Relaxed structures from a DFT study of Cd on Ge's site in Ge (Fd-3m)

They can include metastable forms and reference structures, such as a clean host or a free molecule. Learned potentials proposed many of the starting structures, and made any amorphous part.

A periodic cell (CdGe53, charge -2), relaxed in r2SCAN:
54
Lattice="8.5147 -8.5147 0 8.5147 0 8.5147 0 -8.5147 8.5147" pbc="T T T"
Ge 7.772 -6.347 2.129
Ge 4.968 -3.548 2.127
Ge 2.168 -0.746 2.128
Ge 9.271 -10.64 3.546
Ge 6.391 -7.758 3.544
Ge 3.55 -4.965 3.57
Ge 7.813 -9.216 4.925
Ge 10.639 -6.39 4.927
Ge 4.96 -6.409 4.97
Ge 2.108 -3.553 4.971
Ge 7.823 -3.541 4.972
Ge 4.973 -0.689 4.97
Ge 9.26 -13.479 6.392
Ge 12.071 -10.651 6.389
Ge 6.397 -10.633 6.373
Ge 3.549 -7.77 6.394
Ge 9.225 -7.802 6.376
Ge 6.373 -4.957 6.389
Ge 7.8 -12.074 7.792
Ge 4.955 -9.23 7.793
Ge 10.645 -9.223 7.797
Ge 2.131 -6.382 7.783
Ge 7.802 -6.384 7.797
Ge 13.496 -6.38 7.794
Ge 4.964 -3.547 7.831
Ge 10.651 -3.536 7.792
Ge 7.803 -0.713 7.778
Ge 12.051 -13.493 9.182
Ge 9.223 -10.651 9.226
Ge 14.914 -10.63 9.178
Ge 6.377 -7.807 9.226
Ge 12.071 -7.799 9.227
Ge 9.227 -4.957 9.225
Cd 9.225 -16.32 9.252
Ge 6.371 -13.464 9.259
Ge 3.568 -10.662 9.258
Ge 10.641 -12.087 10.634
Ge 7.804 -9.226 10.642
Ge 13.511 -9.218 10.63
Ge 4.941 -6.389 10.634
Ge 10.644 -6.382 10.643
Ge 7.81 -3.52 10.632
Ge 14.906 -13.483 12.045
Ge 12.063 -10.636 12.044
Ge 12.061 -16.364 12.063
Ge 9.18 -13.479 12.065
Ge 6.386 -10.643 12.083
Ge 9.225 -7.805 12.078
Ge 13.483 -12.061 13.461
Ge 10.651 -9.229 13.491
Ge 7.8 -6.379 13.491
Ge 14.9 -16.352 14.907
Ge 12.057 -13.489 14.889
Ge 9.193 -10.645 14.905

A periodic cell (CdGe53), relaxed in r2SCAN:
54
Lattice="8.5147 -8.5147 0 8.5147 0 8.5147 0 -8.5147 8.5147" pbc="T T T"
Ge 4.974 -3.54 2.145
Ge 7.766 -6.331 2.269
Ge 2.189 -0.741 2.272
Ge 3.547 -4.966 3.54
Ge 9.229 -10.654 3.57
Ge 6.37 -7.799 3.57
Ge 7.806 -9.223 4.981
Ge 4.959 -6.379 4.981
Ge 10.662 -6.368 4.989
Ge 2.135 -3.557 4.98
Ge 7.812 -3.524 4.982
Ge 4.99 -0.702 4.984
Ge 9.267 -13.477 6.385
Ge 6.388 -10.64 6.399
Ge 12.078 -10.646 6.382
Ge 3.553 -7.761 6.383
Ge 9.232 -7.797 6.386
Ge 6.384 -4.951 6.383
Ge 7.831 -12.063 7.805
Ge 4.967 -9.198 7.804
Ge 10.654 -9.221 7.802
Ge 2.154 -6.366 7.811
Ge 7.809 -6.374 7.803
Ge 13.498 -6.392 7.807
Ge 4.974 -3.54 7.83
Ge 10.635 -3.527 7.809
Ge 7.795 -0.712 7.809
Ge 6.416 -13.493 9.211
Ge 12.074 -13.472 9.184
Ge 3.538 -10.611 9.213
Ge 9.239 -10.637 9.229
Ge 14.908 -10.634 9.182
Ge 6.392 -7.79 9.229
Ge 12.074 -7.804 9.227
Ge 9.225 -4.954 9.228
Cd 9.235 -16.314 9.253
Ge 10.664 -12.063 10.637
Ge 7.82 -9.209 10.64
Ge 13.5 -9.227 10.637
Ge 4.968 -6.366 10.639
Ge 10.643 -6.386 10.636
Ge 7.803 -3.526 10.637
Ge 12.099 -16.304 12.091
Ge 9.241 -13.451 12.087
Ge 14.914 -13.473 12.063
Ge 6.4 -10.629 12.056
Ge 12.069 -10.631 12.062
Ge 9.232 -7.796 12.074
Ge 13.491 -12.053 13.481
Ge 10.652 -9.215 13.5
Ge 7.814 -6.377 13.501
Ge 14.91 -16.343 14.896
Ge 12.079 -13.462 14.917
Ge 9.201 -10.632 14.897

A periodic cell (CdGe53, atomic moments summing to 1.2 μB), relaxed in r2SCAN:
54
Lattice="8.5147 -8.5147 0 8.5147 0 8.5147 0 -8.5147 8.5147" pbc="T T T"
Ge 4.966 -3.547 2.141
Ge 7.718 -6.311 2.199
Ge 2.205 -0.794 2.199
Ge 3.543 -4.972 3.549
Ge 9.224 -10.659 3.551
Ge 6.37 -7.804 3.551
Ge 7.807 -9.222 4.95
Ge 4.96 -6.389 4.969
Ge 10.643 -6.387 4.953
Ge 2.127 -3.557 4.971
Ge 7.803 -3.539 4.971
Ge 4.973 -0.71 4.969
Ge 9.248 -13.479 6.391
Ge 6.389 -10.641 6.375
Ge 12.064 -10.644 6.381
Ge 3.552 -7.779 6.389
Ge 9.225 -7.804 6.375
Ge 6.385 -4.966 6.381
Ge 7.815 -12.056 7.792
Ge 4.973 -9.216 7.79
Ge 10.643 -9.222 7.792
Ge 7.808 -6.386 7.792
Ge 13.476 -6.388 7.793
Ge 2.179 -6.341 7.795
Ge 4.964 -3.551 7.801
Ge 10.641 -3.553 7.793
Ge 7.735 -0.773 7.786
Cd 9.224 -16.319 9.23
Ge 6.369 -13.46 9.203
Ge 12.075 -13.468 9.2
Ge 3.569 -10.659 9.203
Ge 14.881 -10.662 9.207
Ge 9.227 -10.637 9.223
Ge 6.39 -7.802 9.22
Ge 12.06 -7.803 9.22
Ge 9.224 -4.967 9.22
Ge 10.652 -12.058 10.627
Ge 7.812 -9.216 10.636
Ge 13.48 -9.226 10.629
Ge 4.97 -6.379 10.627
Ge 10.639 -6.389 10.635
Ge 7.801 -3.549 10.63
Ge 12.077 -16.316 12.06
Ge 9.231 -13.467 12.06
Ge 14.906 -13.486 12.061
Ge 6.394 -10.635 12.061
Ge 12.061 -10.637 12.062
Ge 9.226 -7.802 12.071
Ge 13.484 -12.061 13.467
Ge 10.649 -9.215 13.488
Ge 7.812 -6.382 13.49
Ge 14.899 -16.327 14.899
Ge 12.065 -13.479 14.887
Ge 9.22 -10.64 14.9

A periodic cell (CdGe53, charge -1, atomic moments summing to 0.7 μB), relaxed in r2SCAN:
54
Lattice="8.5147 -8.5147 0 8.5147 0 8.5147 0 -8.5147 8.5147" pbc="T T T"
Ge 4.971 -3.543 2.12
Ge 7.771 -6.334 2.197
Ge 2.179 -0.74 2.196
Ge 9.247 -10.648 3.547
Ge 6.38 -7.781 3.547
Ge 3.55 -4.965 3.54
Ge 7.809 -9.219 4.942
Ge 10.649 -6.38 4.95
Ge 4.962 -6.39 4.96
Ge 2.125 -3.552 4.959
Ge 7.814 -3.531 4.964
Ge 4.981 -0.699 4.964
Ge 9.265 -13.474 6.371
Ge 6.392 -10.637 6.372
Ge 12.073 -10.648 6.376
Ge 3.554 -7.765 6.372
Ge 9.228 -7.801 6.374
Ge 6.38 -4.955 6.375
Ge 7.817 -12.067 7.782
Ge 4.963 -9.213 7.782
Ge 10.649 -9.223 7.79
Ge 2.147 -6.369 7.776
Ge 7.806 -6.379 7.789
Ge 13.495 -6.39 7.784
Ge 4.97 -3.544 7.815
Ge 10.639 -3.534 7.785
Ge 7.8 -0.712 7.779
Cd 9.233 -16.309 9.235
Ge 6.393 -13.478 9.215
Ge 12.064 -13.481 9.17
Ge 3.55 -10.635 9.216
Ge 9.231 -10.646 9.216
Ge 14.911 -10.631 9.166
Ge 6.384 -7.799 9.216
Ge 12.071 -7.801 9.216
Ge 9.227 -4.957 9.217
Ge 10.655 -12.074 10.622
Ge 7.814 -9.215 10.627
Ge 13.507 -9.221 10.618
Ge 4.956 -6.375 10.621
Ge 10.644 -6.385 10.629
Ge 7.806 -3.522 10.618
Ge 14.911 -13.475 12.04
Ge 12.069 -10.633 12.04
Ge 12.085 -16.328 12.069
Ge 9.217 -13.459 12.071
Ge 6.394 -10.634 12.053
Ge 9.229 -7.8 12.065
Ge 13.486 -12.058 13.458
Ge 10.654 -9.222 13.481
Ge 7.807 -6.376 13.481
Ge 14.905 -16.347 14.886
Ge 12.068 -13.475 14.891
Ge 9.197 -10.638 14.887

A periodic cell (CdGe127), relaxed in r2SCAN:
128
Lattice="11.353 -11.353 0 11.353 0 11.353 0 -11.353 11.353" pbc="T T T"
Ge 7.815 -6.395 2.134
Ge 4.959 -3.538 2.134
Ge 10.61 -9.192 2.245
Ge 2.167 -0.736 2.245
Ge 6.386 -7.811 3.541
Ge 3.542 -4.966 3.541
Ge 12.067 -13.497 3.57
Ge 9.203 -10.638 3.573
Ge 10.638 -12.067 4.979
Ge 7.784 -9.226 4.988
Ge 13.491 -9.216 4.98
Ge 4.964 -6.389 4.964
Ge 10.645 -6.365 4.987
Ge 2.127 -3.566 4.986
Ge 7.808 -3.546 4.963
Ge 4.991 -0.708 4.989
Ge 12.067 -16.319 6.391
Ge 9.223 -13.484 6.399
Ge 14.906 -13.486 6.381
Ge 6.386 -10.64 6.391
Ge 12.065 -10.642 6.382
Ge 3.546 -7.806 6.38
Ge 9.22 -7.801 6.381
Ge 6.386 -4.968 6.376
Ge 10.645 -14.908 7.812
Ge 7.799 -12.062 7.812
Ge 13.487 -12.063 7.802
Ge 4.974 -9.227 7.792
Ge 10.645 -9.219 7.802
Ge 16.329 -9.22 7.81
Ge 2.126 -6.383 7.795
Ge 7.803 -6.384 7.812
Ge 13.485 -6.376 7.81
Ge 4.969 -3.551 7.812
Ge 10.644 -3.552 7.793
Ge 7.798 -0.708 7.791
Ge 12.102 -19.154 9.209
Ge 9.229 -16.327 9.233
Ge 14.902 -16.326 9.222
Ge 6.38 -13.478 9.232
Ge 12.068 -13.482 9.222
Ge 17.743 -13.483 9.222
Ge 3.556 -10.603 9.206
Ge 9.225 -10.638 9.222
Ge 14.906 -10.645 9.222
Ge 6.381 -7.805 9.222
Ge 12.061 -7.8 9.222
Ge 9.224 -4.962 9.222
Ge 10.665 -17.754 10.641
Ge 7.806 -14.901 10.648
Ge 13.484 -14.903 10.643
Ge 10.646 -12.06 10.64
Ge 16.324 -12.062 10.644
Ge 4.954 -12.042 10.639
Ge 2.162 -9.198 10.626
Ge 7.804 -9.223 10.643
Ge 13.482 -9.224 10.638
Ge 19.173 -9.242 10.639
Ge 10.644 -6.382 10.644
Ge 16.318 -6.385 10.647
Ge 13.463 -3.529 10.642
Ge 10.61 -0.735 10.623
Ge 4.979 -6.375 10.652
Ge 7.794 -3.559 10.652
Ge 14.914 -19.147 12.022
Ge 17.74 -16.319 12.047
Ge 20.565 -13.492 12.021
Cd 12.062 -21.998 12.056
Ge 9.253 -19.186 12.057
Ge 6.386 -16.321 12.057
Ge 12.07 -16.327 12.064
Ge 3.522 -13.451 12.058
Ge 9.227 -13.479 12.063
Ge 14.906 -13.486 12.062
Ge 6.38 -10.636 12.064
Ge 12.064 -10.642 12.063
Ge 17.749 -10.649 12.064
Ge 9.22 -7.799 12.062
Ge 14.898 -7.808 12.064
Ge 12.056 -4.957 12.065
Ge 13.491 -17.753 13.474
Ge 10.651 -14.9 13.476
Ge 16.328 -14.905 13.481
Ge 7.807 -12.055 13.476
Ge 13.486 -12.063 13.481
Ge 19.173 -12.07 13.476
Ge 4.956 -9.215 13.476
Ge 10.643 -9.219 13.481
Ge 16.321 -9.23 13.476
Ge 7.802 -6.377 13.482
Ge 13.476 -6.385 13.476
Ge 10.636 -3.53 13.475
Ge 14.927 -21.999 14.929
Ge 17.736 -19.158 14.896
Ge 12.062 -19.138 14.924
Ge 9.231 -16.32 14.893
Ge 14.901 -16.324 14.896
Ge 20.58 -16.311 14.898
Ge 6.388 -13.476 14.893
Ge 12.066 -13.482 14.902
Ge 17.745 -13.479 14.898
Ge 9.224 -10.64 14.902
Ge 14.904 -10.644 14.903
Ge 12.062 -7.801 14.903
Ge 16.323 -17.736 16.321
Ge 13.485 -14.903 16.322
Ge 19.16 -14.897 16.324
Ge 10.65 -12.056 16.319
Ge 16.325 -12.063 16.323
Ge 7.804 -9.22 16.323
Ge 13.477 -9.229 16.32
Ge 10.643 -6.38 16.323
Ge 17.74 -21.997 17.742
Ge 14.907 -19.152 17.749
Ge 20.582 -19.159 17.742
Ge 12.062 -16.319 17.742
Ge 17.74 -16.318 17.741
Ge 9.226 -13.481 17.73
Ge 14.899 -13.478 17.742
Ge 12.063 -10.643 17.75
Ge 19.161 -17.738 19.163
Ge 16.32 -14.898 19.163
Ge 13.481 -12.061 19.177
Ge 10.645 -9.226 19.177
Ge 20.566 -22.037 20.556
Ge 17.747 -19.159 20.585
Ge 14.897 -16.31 20.586
Ge 12.023 -13.488 20.559

A periodic cell (CdGe127, charge -1, atomic moments summing to 0.7 μB), relaxed in r2SCAN:
128
Lattice="11.353 -11.353 0 11.353 0 11.353 0 -11.353 11.353" pbc="T T T"
Ge 7.804 -6.384 2.126
Ge 4.969 -3.549 2.126
Ge 10.609 -9.187 2.207
Ge 2.167 -0.741 2.206
Ge 6.387 -7.808 3.546
Ge 3.544 -4.966 3.545
Ge 12.083 -13.496 3.565
Ge 9.209 -10.623 3.566
Ge 10.643 -12.063 4.958
Ge 7.788 -9.23 4.982
Ge 13.485 -9.221 4.961
Ge 4.964 -6.388 4.962
Ge 10.648 -6.367 4.983
Ge 2.123 -3.565 4.981
Ge 7.807 -3.546 4.963
Ge 4.986 -0.705 4.982
Ge 12.067 -16.32 6.389
Ge 9.227 -13.478 6.387
Ge 14.903 -13.484 6.383
Ge 6.385 -10.638 6.389
Ge 12.063 -10.643 6.378
Ge 3.547 -7.805 6.385
Ge 9.222 -7.803 6.384
Ge 6.385 -4.968 6.386
Ge 10.641 -14.905 7.802
Ge 7.8 -12.064 7.801
Ge 13.481 -12.061 7.8
Ge 4.974 -9.23 7.792
Ge 10.645 -9.225 7.8
Ge 16.326 -9.22 7.802
Ge 2.123 -6.379 7.792
Ge 7.806 -6.388 7.81
Ge 13.485 -6.38 7.803
Ge 10.648 -3.555 7.791
Ge 4.965 -3.547 7.81
Ge 7.797 -0.704 7.79
Ge 12.101 -19.151 9.211
Ge 9.228 -16.326 9.23
Ge 14.901 -16.326 9.225
Ge 6.381 -13.478 9.23
Ge 12.063 -13.484 9.222
Ge 17.744 -13.482 9.224
Ge 3.556 -10.605 9.21
Ge 9.222 -10.643 9.222
Ge 14.904 -10.644 9.221
Ge 6.381 -7.806 9.225
Ge 12.062 -7.803 9.221
Ge 9.224 -4.963 9.224
Ge 10.654 -17.757 10.638
Ge 7.806 -14.901 10.642
Ge 13.48 -14.903 10.642
Ge 4.95 -12.052 10.637
Ge 10.643 -12.063 10.639
Ge 16.323 -12.06 10.641
Ge 2.155 -9.2 10.616
Ge 7.803 -9.226 10.642
Ge 13.482 -9.224 10.638
Ge 19.176 -9.235 10.637
Ge 10.646 -6.383 10.642
Ge 16.321 -6.385 10.641
Ge 13.472 -3.529 10.638
Ge 10.617 -0.732 10.616
Ge 4.977 -6.377 10.652
Ge 7.796 -3.557 10.651
Ge 14.908 -19.152 12.021
Ge 17.74 -16.319 12.048
Ge 20.571 -13.487 12.021
Cd 12.063 -21.996 12.066
Ge 9.231 -19.166 12.075
Ge 6.386 -16.32 12.06
Ge 12.066 -16.332 12.063
Ge 3.541 -13.474 12.076
Ge 9.225 -13.482 12.066
Ge 14.905 -13.485 12.062
Ge 6.375 -10.64 12.062
Ge 12.063 -10.644 12.064
Ge 17.75 -10.646 12.063
Ge 9.222 -7.802 12.062
Ge 14.901 -7.805 12.064
Ge 12.06 -4.956 12.062
Ge 13.486 -17.759 13.474
Ge 10.65 -14.904 13.474
Ge 16.327 -14.905 13.478
Ge 7.802 -12.057 13.474
Ge 13.484 -12.064 13.48
Ge 19.18 -12.064 13.472
Ge 4.948 -9.221 13.473
Ge 10.642 -9.222 13.48
Ge 16.323 -9.229 13.474
Ge 7.801 -6.379 13.478
Ge 13.477 -6.383 13.474
Ge 10.642 -3.526 13.472
Ge 14.92 -22.015 14.922
Ge 17.735 -19.162 14.893
Ge 12.044 -19.14 14.922
Ge 9.227 -16.32 14.898
Ge 14.897 -16.325 14.893
Ge 20.584 -16.313 14.893
Ge 6.386 -13.48 14.899
Ge 12.062 -13.483 14.903
Ge 17.746 -13.475 14.893
Ge 9.222 -10.644 14.903
Ge 14.904 -10.643 14.903
Ge 12.063 -7.803 14.903
Ge 16.32 -17.739 16.313
Ge 13.484 -14.904 16.318
Ge 19.162 -14.897 16.313
Ge 10.648 -12.058 16.32
Ge 16.326 -12.063 16.319
Ge 7.803 -9.222 16.319
Ge 13.478 -9.229 16.32
Ge 10.643 -6.381 16.319
Ge 17.74 -21.999 17.742
Ge 14.901 -19.158 17.74
Ge 20.582 -19.161 17.742
Ge 12.06 -16.319 17.742
Ge 17.741 -16.319 17.733
Ge 9.224 -13.482 17.737
Ge 14.898 -13.478 17.741
Ge 12.063 -10.643 17.753
Ge 19.159 -17.738 19.155
Ge 16.322 -14.901 19.154
Ge 13.482 -12.063 19.175
Ge 10.643 -9.225 19.175
Ge 20.567 -22.036 20.562
Ge 17.746 -19.161 20.583
Ge 14.898 -16.313 20.583
Ge 12.023 -13.49 20.563

A periodic cell (CdGe127, charge -2), relaxed in r2SCAN:
128
Lattice="11.353 -11.353 0 11.353 0 11.353 0 -11.353 11.353" pbc="T T T"
Ge 7.798 -6.377 2.113
Ge 4.975 -3.556 2.114
Ge 10.619 -9.199 2.152
Ge 2.156 -0.737 2.15
Ge 12.103 -13.488 3.549
Ge 9.217 -10.601 3.55
Ge 6.395 -7.798 3.553
Ge 3.555 -4.959 3.554
Ge 10.649 -12.058 4.937
Ge 13.477 -9.229 4.938
Ge 7.796 -9.237 4.978
Ge 4.964 -6.391 4.969
Ge 10.658 -6.377 4.977
Ge 2.117 -3.556 4.976
Ge 7.81 -3.544 4.969
Ge 4.975 -0.696 4.976
Ge 12.069 -16.32 6.383
Ge 9.236 -13.471 6.373
Ge 14.908 -13.488 6.378
Ge 6.385 -10.639 6.383
Ge 12.062 -10.643 6.371
Ge 3.549 -7.802 6.398
Ge 9.218 -7.798 6.378
Ge 6.386 -4.967 6.387
Ge 10.642 -14.903 7.798
Ge 7.805 -12.066 7.798
Ge 13.485 -12.064 7.794
Ge 4.976 -9.242 7.797
Ge 10.643 -9.223 7.794
Ge 16.323 -9.222 7.798
Ge 2.111 -6.379 7.799
Ge 7.806 -6.389 7.811
Ge 13.485 -6.385 7.798
Ge 10.661 -3.558 7.797
Ge 4.966 -3.548 7.811
Ge 7.797 -0.691 7.798
Ge 12.099 -19.158 9.221
Ge 9.235 -16.327 9.228
Ge 14.904 -16.33 9.219
Ge 6.379 -13.472 9.227
Ge 12.067 -13.484 9.217
Ge 17.749 -13.485 9.219
Ge 3.55 -10.607 9.217
Ge 9.222 -10.64 9.218
Ge 14.904 -10.646 9.218
Ge 6.376 -7.803 9.22
Ge 12.06 -7.802 9.218
Ge 9.221 -4.958 9.219
Ge 10.647 -17.762 10.645
Ge 7.802 -14.905 10.635
Ge 13.482 -14.911 10.641
Ge 4.945 -12.06 10.644
Ge 10.643 -12.066 10.639
Ge 16.331 -12.062 10.64
Ge 2.152 -9.206 10.623
Ge 7.797 -9.226 10.642
Ge 13.487 -9.221 10.64
Ge 19.182 -9.227 10.645
Ge 10.645 -6.378 10.641
Ge 16.327 -6.381 10.635
Ge 13.48 -3.526 10.644
Ge 10.625 -0.732 10.621
Ge 4.979 -6.375 10.658
Ge 7.795 -3.559 10.657
Ge 14.906 -19.152 12.02
Ge 20.572 -13.486 12.019
Cd 12.062 -21.997 12.071
Ge 9.22 -19.153 12.099
Ge 6.387 -16.318 12.068
Ge 12.06 -16.329 12.061
Ge 17.739 -16.318 12.06
Ge 3.553 -13.486 12.097
Ge 9.22 -13.485 12.062
Ge 14.903 -13.483 12.054
Ge 6.376 -10.645 12.062
Ge 12.064 -10.642 12.061
Ge 17.749 -10.64 12.061
Ge 9.223 -7.803 12.055
Ge 14.907 -7.798 12.062
Ge 12.065 -4.957 12.061
Ge 13.478 -17.763 13.475
Ge 10.64 -14.908 13.483
Ge 16.322 -14.9 13.484
Ge 7.797 -12.068 13.483
Ge 13.487 -12.065 13.484
Ge 19.184 -12.058 13.475
Ge 4.943 -9.228 13.476
Ge 10.642 -9.222 13.485
Ge 16.33 -9.22 13.483
Ge 7.805 -6.386 13.483
Ge 13.487 -6.378 13.483
Ge 10.648 -3.524 13.474
Ge 14.906 -22.036 14.902
Ge 12.022 -19.15 14.902
Ge 17.73 -19.166 14.887
Ge 9.218 -16.327 14.906
Ge 14.892 -16.328 14.887
Ge 20.587 -16.311 14.887
Ge 6.377 -13.488 14.907
Ge 12.059 -13.485 14.901
Ge 17.75 -13.472 14.888
Ge 9.22 -10.648 14.902
Ge 14.905 -10.638 14.902
Ge 12.067 -7.801 14.903
Ge 16.318 -17.742 16.314
Ge 13.487 -14.905 16.319
Ge 19.164 -14.898 16.314
Ge 10.643 -12.066 16.327
Ge 16.325 -12.067 16.319
Ge 7.802 -9.22 16.319
Ge 13.484 -9.224 16.328
Ge 10.64 -6.382 16.32
Ge 17.74 -22.002 17.735
Ge 14.891 -19.168 17.725
Ge 20.586 -19.166 17.742
Ge 12.057 -16.319 17.736
Ge 17.74 -16.319 17.731
Ge 14.893 -13.473 17.742
Ge 12.062 -10.643 17.745
Ge 9.221 -13.483 17.752
Ge 19.161 -17.74 19.155
Ge 16.32 -14.9 19.155
Ge 13.479 -12.06 19.177
Ge 10.647 -9.228 19.178
Ge 20.577 -22.033 20.573
Ge 17.748 -19.168 20.58
Ge 14.892 -16.312 20.58
Ge 12.026 -13.484 20.57

A periodic cell (CdGe53), relaxed in HSE06:
54
Lattice="8.5147 -8.5147 0 8.5147 0 8.5147 0 -8.5147 8.5147" pbc="T T T"
Ge 4.974 -3.54 2.145
Ge 7.759 -6.325 2.289
Ge 2.194 -0.747 2.29
Ge 3.546 -4.966 3.545
Ge 9.217 -10.659 3.572
Ge 6.365 -7.811 3.574
Ge 7.807 -9.222 4.989
Ge 4.962 -6.38 4.98
Ge 10.662 -6.368 4.994
Ge 2.133 -3.553 4.98
Ge 7.812 -3.527 4.982
Ge 4.987 -0.703 4.982
Ge 9.27 -13.481 6.385
Ge 6.386 -10.643 6.403
Ge 12.081 -10.65 6.386
Ge 3.55 -7.759 6.382
Ge 9.233 -7.795 6.395
Ge 6.38 -4.948 6.385
Ge 7.84 -12.059 7.798
Ge 4.971 -9.189 7.798
Ge 10.658 -9.223 7.8
Ge 2.155 -6.367 7.808
Ge 7.806 -6.37 7.801
Ge 13.496 -6.403 7.799
Ge 4.974 -3.541 7.833
Ge 10.625 -3.529 7.801
Ge 7.793 -0.712 7.807
Cd 9.233 -16.314 9.246
Ge 6.421 -13.498 9.196
Ge 12.07 -13.475 9.182
Ge 3.532 -10.606 9.197
Ge 9.241 -10.636 9.233
Ge 14.909 -10.633 9.18
Ge 6.394 -7.788 9.233
Ge 12.07 -7.804 9.231
Ge 9.225 -4.958 9.232
Ge 10.67 -12.062 10.631
Ge 7.823 -9.207 10.639
Ge 13.498 -9.23 10.629
Ge 4.969 -6.359 10.632
Ge 10.642 -6.387 10.64
Ge 7.798 -3.528 10.629
Ge 12.104 -16.293 12.093
Ge 14.916 -13.474 12.064
Ge 9.252 -13.446 12.09
Ge 6.403 -10.628 12.058
Ge 12.068 -10.629 12.064
Ge 9.232 -7.797 12.081
Ge 13.491 -12.053 13.476
Ge 10.653 -9.216 13.499
Ge 7.813 -6.376 13.499
Ge 14.914 -16.348 14.892
Ge 12.082 -13.46 14.921
Ge 9.196 -10.627 14.896

A periodic cell (CdGe53, charge -1, net moment 1 μB), relaxed in HSE06:
54
Lattice="8.5147 -8.5147 0 8.5147 0 8.5147 0 -8.5147 8.5147" pbc="T T T"
Ge 4.971 -3.543 2.115
Ge 7.77 -6.337 2.207
Ge 2.178 -0.741 2.206
Ge 9.239 -10.649 3.549
Ge 6.378 -7.789 3.55
Ge 3.55 -4.963 3.545
Ge 7.809 -9.22 4.947
Ge 4.963 -6.394 4.959
Ge 10.652 -6.377 4.953
Ge 2.12 -3.55 4.959
Ge 7.821 -3.535 4.961
Ge 4.98 -0.693 4.96
Ge 9.268 -13.481 6.375
Ge 12.08 -10.652 6.372
Ge 6.39 -10.639 6.378
Ge 3.549 -7.761 6.374
Ge 9.229 -7.799 6.378
Ge 6.376 -4.949 6.373
Ge 7.824 -12.066 7.779
Ge 4.963 -9.205 7.778
Ge 10.655 -9.226 7.784
Ge 2.146 -6.372 7.778
Ge 7.802 -6.374 7.784
Ge 13.496 -6.393 7.78
Ge 4.971 -3.543 7.82
Ge 10.636 -3.531 7.781
Ge 7.8 -0.71 7.778
Cd 9.23 -16.312 9.231
Ge 6.4 -13.484 9.21
Ge 12.061 -13.484 9.168
Ge 3.546 -10.628 9.21
Ge 9.232 -10.642 9.218
Ge 14.914 -10.629 9.165
Ge 6.387 -7.798 9.218
Ge 12.072 -7.803 9.216
Ge 9.226 -4.956 9.217
Ge 10.657 -12.074 10.616
Ge 7.812 -9.217 10.63
Ge 13.506 -9.225 10.615
Ge 4.955 -6.373 10.617
Ge 10.645 -6.384 10.628
Ge 7.803 -3.522 10.615
Ge 14.913 -13.48 12.041
Ge 12.064 -10.631 12.041
Ge 12.084 -16.322 12.069
Ge 9.223 -13.461 12.069
Ge 6.392 -10.638 12.059
Ge 9.229 -7.8 12.068
Ge 13.488 -12.056 13.452
Ge 10.652 -9.222 13.483
Ge 7.807 -6.377 13.483
Ge 14.908 -16.351 14.888
Ge 12.072 -13.471 14.894
Ge 9.192 -10.634 14.889

A periodic cell (CdGe53, charge -2), relaxed in HSE06:
54
Lattice="8.5147 -8.5147 0 8.5147 0 8.5147 0 -8.5147 8.5147" pbc="T T T"
Ge 7.772 -6.347 2.129
Ge 4.968 -3.548 2.127
Ge 2.168 -0.746 2.128
Ge 9.271 -10.64 3.546
Ge 6.391 -7.758 3.544
Ge 3.55 -4.965 3.57
Ge 7.813 -9.216 4.925
Ge 10.639 -6.39 4.927
Ge 4.96 -6.409 4.97
Ge 2.108 -3.553 4.971
Ge 7.823 -3.541 4.972
Ge 4.973 -0.689 4.97
Ge 9.26 -13.479 6.392
Ge 12.071 -10.651 6.389
Ge 6.397 -10.633 6.373
Ge 3.549 -7.77 6.394
Ge 9.225 -7.802 6.376
Ge 6.373 -4.957 6.389
Ge 7.8 -12.074 7.792
Ge 4.955 -9.23 7.793
Ge 10.645 -9.223 7.797
Ge 2.131 -6.382 7.783
Ge 7.802 -6.384 7.797
Ge 13.496 -6.38 7.794
Ge 4.964 -3.547 7.831
Ge 10.651 -3.536 7.792
Ge 7.803 -0.713 7.778
Ge 12.051 -13.493 9.182
Ge 9.223 -10.651 9.226
Ge 14.914 -10.63 9.178
Ge 6.377 -7.807 9.226
Ge 12.071 -7.799 9.227
Ge 9.227 -4.957 9.225
Cd 9.225 -16.32 9.252
Ge 6.371 -13.464 9.259
Ge 3.568 -10.662 9.258
Ge 10.641 -12.087 10.634
Ge 7.804 -9.226 10.642
Ge 13.511 -9.218 10.63
Ge 4.941 -6.389 10.634
Ge 10.644 -6.382 10.643
Ge 7.81 -3.52 10.632
Ge 14.906 -13.483 12.045
Ge 12.063 -10.636 12.044
Ge 12.061 -16.364 12.063
Ge 9.18 -13.479 12.065
Ge 6.386 -10.643 12.083
Ge 9.225 -7.805 12.078
Ge 13.483 -12.061 13.461
Ge 10.651 -9.229 13.491
Ge 7.8 -6.379 13.491
Ge 14.9 -16.352 14.907
Ge 12.057 -13.489 14.889
Ge 9.193 -10.645 14.905
